Relaxed structures: Cu2HgGeS2Te2

In Cu2HgGeS2Te2, every Cu atom was replaced by Li or Au. Each began in the structure of Cu2HgGeS2Te2, and the atoms and the lattice relaxed within its symmetry.

Cu2HgGeS2Te2 (Fmm2), relaxed in WC (SIESTA):
{"group": "Fmm2", "cell": {"a": 8.166, "b": 8.245, "c": 11.224}, "sites": [["Cu", "8b", 0.25, 0.25, 0.4942], ["Ge", "4a", 0, 0, 0.2808], ["Hg", "4a", 0, 0, 0.7934], ["S", "8d", 0.2259, 0, 0.41], ["Te", "8c", 0, 0.2432, 0.1328]]}

Li2HgGeS2Te2 (Fmm2), relaxed in PBEsol (our DFT code) (doubtful: two programs disagree under PBEsol):
{"group": "Fmm2", "cell": {"a": 8.103, "b": 8.626, "c": 11.526}, "sites": [["Ge", "4a", 0, 0, 0.2861], ["Hg", "4a", 0, 0, 0.7784], ["Li", "8b", 0.25, 0.25, 0.491], ["S", "8d", 0.2219, 0, 0.4042], ["Te", "8c", 0, 0.2319, 0.1467]]}

Li2HgGeS2Te2 (Fmm2), relaxed in HSE06 (our DFT code):
{"group": "Fmm2", "cell": {"a": 8.214, "b": 8.639, "c": 11.717}, "sites": [["Ge", "4a", 0, 0, 0.7108], ["Hg", "4a", 0, 0, 0.2281], ["Li", "8b", 0.25, 0.25, 0.0066], ["S", "8d", 0.2205, 0, 0.5985], ["Te", "8c", 0, 0.2281, 0.8514]]}

Li2HgGeS2Te2 (Fmm2), relaxed in WC (SIESTA):
{"group": "Fmm2", "cell": {"a": 8.069, "b": 8.686, "c": 11.437}, "sites": [["Ge", "4a", 0, 0, 0.72], ["Hg", "4a", 0, 0, 0.211], ["Li", "8b", 0.25, 0.25, 0.0121], ["S", "8d", 0.2209, 0, 0.5937], ["Te", "8c", 0, 0.2394, 0.8545]]}

Au2HgGeS2Te2 (Fmm2), unstable to distortion according to a learned potential, relaxed in PBEsol (our DFT code) (doubtful: two programs disagree under PBEsol):
{"group": "Fmm2", "cell": {"a": 8.375, "b": 8.644, "c": 11.663}, "sites": [["Au", "8b", 0.25, 0.25, 0.0063], ["Ge", "4a", 0, 0, 0.709], ["Hg", "4a", 0, 0, 0.2276], ["S", "8d", 0.2283, 0, 0.5979], ["Te", "8c", 0, 0.2304, 0.8534]]}

Au2HgGeS2Te2 (Fmm2), unstable to distortion according to a learned potential, relaxed in r2SCAN-L (VASP):
{"group": "Fmm2", "cell": {"a": 8.471, "b": 8.844, "c": 11.834}, "sites": [["Au", "8b", 0.25, 0.25, 0.0111], ["Ge", "4a", 0, 0, 0.704], ["Hg", "4a", 0, 0, 0.2371], ["S", "8d", 0.2241, 0, 0.596], ["Te", "8c", 0, 0.2236, 0.8482]]}

Au2HgGeS2Te2 (Fmm2), unstable to distortion according to a learned potential, relaxed in HSE06 (our DFT code):
{"group": "Fmm2", "cell": {"a": 8.515, "b": 8.709, "c": 11.736}, "sites": [["Au", "8b", 0.25, 0.25, 0.0039], ["Ge", "4a", 0, 0, 0.706], ["Hg", "4a", 0, 0, 0.2359], ["S", "8d", 0.2226, 0, 0.6004], ["Te", "8c", 0, 0.226, 0.8506]]}

Au2HgGeS2Te2 (Fmm2), unstable to distortion according to a learned potential, relaxed in WC (SIESTA):
{"group": "Fmm2", "cell": {"a": 8.08, "b": 8.728, "c": 11.982}, "sites": [["Au", "8b", 0.25, 0.25, 0.4877], ["Ge", "4a", 0, 0, 0.2842], ["Hg", "4a", 0, 0, 0.7818], ["S", "8d", 0.2311, 0, 0.4037], ["Te", "8c", 0, 0.2376, 0.1499]]}
